Relaxed structures: Rh4Pt5

Films of Rh4Pt5 were cut with (100) or (110) faces. Each has the bulk's composition, and bare surfaces. Indices refer to the conventional cell of the ordered crystal (I4/mmm). On the cubic axes of the simpler crystal in which Rh and Pt aren't told apart, (100) is of the type {110} and (110) is of the type {100}. The in-plane lattice was held at the bulk's, and all atoms relaxed.

Rh4Pt5 (I4/mmm), relaxed in r2SCAN+D3(BJ)-ATM:
{"group": "I4/mmm", "cell": {"a": 8.215, "c": 3.869}, "sites": [["Pt", "2a", 0, 0, 0], ["Pt", "8i", 0, 0.3301, 0], ["Rh", "8h", 0.1663, 0.1663, 0.5]]}

The (100) surface of Rh4Pt5 (I4/mmm), 8.2 Å film, relaxed in r2SCAN:
18
Lattice="8.2311 0 0 0 3.8761 0 0 0 19.8697" pbc="T T F"
Pt 0 0 6.611
Rh 2.747 0 6.646
Rh 5.484 0 6.646
Pt 4.116 1.938 7.765
Pt 1.383 1.938 7.858
Pt 6.848 1.938 7.858
Rh 2.742 0 9.206
Rh 5.489 0 9.206
Pt 0 0 9.338
Pt 4.116 1.938 10.532
Rh 1.373 1.938 10.664
Rh 6.858 1.938 10.664
Pt 2.733 0 12.011
Pt 5.498 0 12.011
Pt 0 0 12.104
Rh 1.369 1.938 13.223
Rh 6.862 1.938 13.223
Pt 4.116 1.938 13.259

The (100) surface of Rh4Pt5 (I4/mmm), 8.2 Å film, relaxed in PBEsol:
18
Lattice="8.1849 0 0 0 3.8544 0 0 0 19.8697" pbc="T T F"
Pt 0 0 6.616
Rh 2.737 0 6.657
Rh 5.448 0 6.657
Pt 4.092 1.927 7.801
Pt 1.377 1.927 7.862
Pt 6.808 1.927 7.862
Rh 2.728 0 9.23
Rh 5.457 0 9.23
Pt 0 0 9.326
Pt 4.092 1.927 10.544
Rh 1.365 1.927 10.639
Rh 6.82 1.927 10.639
Pt 2.715 0 12.008
Pt 5.47 0 12.008
Pt 0 0 12.069
Rh 1.355 1.927 13.213
Rh 6.83 1.927 13.213
Pt 4.092 1.927 13.253

The (100) surface of Rh4Pt5 (I4/mmm), 8.2 Å film, relaxed in r2SCAN+D3(BJ)-ATM:
18
Lattice="8.2146 0 0 0 3.869 0 0 0 19.8697" pbc="T T F"
Pt 0 0 6.612
Rh 2.74 0 6.649
Rh 5.474 0 6.649
Pt 4.107 1.935 7.772
Pt 1.38 1.935 7.865
Pt 6.835 1.935 7.865
Rh 2.737 0 9.209
Rh 5.477 0 9.209
Pt 0 0 9.338
Pt 4.107 1.935 10.531
Rh 1.37 1.935 10.661
Rh 6.844 1.935 10.661
Pt 2.728 0 12.005
Pt 5.487 0 12.005
Pt 0 0 12.098
Rh 1.367 1.935 13.22
Rh 6.848 1.935 13.22
Pt 4.107 1.935 13.258

The (110) surface of Rh4Pt5 (I4/mmm), 11.6 Å film, relaxed in r2SCAN:
18
Lattice="6.1344 0.0002 0 -1.2247 3.6775 0 0 0 22.6365" pbc="T T F"
Pt 3.671 1.222 6.532
Pt 1.239 2.455 6.532
Rh 0 0 6.564
Rh 1.83 0.609 8.397
Pt -0.612 1.839 8.397
Rh 3.08 3.068 8.397
Rh 0 0 10.318
Pt 3.7 1.232 10.324
Pt 1.21 2.446 10.324
Pt 1.822 0.607 12.312
Rh -0.612 1.839 12.318
Pt 3.088 3.071 12.312
Pt 0 0 14.239
Rh 3.692 1.23 14.24
Rh 1.218 2.448 14.24
Pt 1.851 0.617 16.104
Rh -0.612 1.839 16.073
Pt 3.058 3.061 16.104

The (110) surface of Rh4Pt5 (I4/mmm), 11.6 Å film, relaxed in PBEsol:
18
Lattice="6.1001 0.0002 0 -1.2178 3.6569 0 0 0 22.6365" pbc="T T F"
Rh 0 0 6.588
Pt 3.652 1.216 6.558
Pt 1.23 2.441 6.558
Rh 1.821 0.607 8.413
Pt -0.609 1.828 8.415
Rh 3.061 3.051 8.413
Rh 0 0 10.33
Pt 3.678 1.225 10.332
Pt 1.204 2.432 10.332
Pt 1.813 0.604 12.305
Rh -0.609 1.828 12.306
Pt 3.069 3.053 12.305
Pt 0 0 14.222
Rh 3.67 1.222 14.223
Rh 1.213 2.435 14.223
Rh -0.609 1.828 16.048
Pt 1.839 0.612 16.079
Pt 3.043 3.045 16.079

The (110) surface of Rh4Pt5 (I4/mmm), 11.6 Å film, relaxed in r2SCAN+D3(BJ)-ATM:
18
Lattice="6.1223 -0.0001 0 -1.2225 3.6708 0 0 0 22.6365" pbc="T T F"
Pt 3.664 1.22 6.539
Pt 1.236 2.45 6.539
Rh 0 0 6.57
Rh 1.827 0.608 8.403
Pt -0.611 1.835 8.404
Rh 3.073 3.062 8.403
Rh 0 0 10.322
Pt 3.692 1.23 10.327
Pt 1.207 2.441 10.327
Pt 1.819 0.606 12.31
Rh -0.611 1.835 12.315
Pt 3.081 3.065 12.31
Pt 0 0 14.233
Rh 3.684 1.227 14.233
Rh 1.216 2.444 14.233
Pt 1.847 0.615 16.098
Rh -0.611 1.835 16.067
Pt 3.053 3.056 16.098
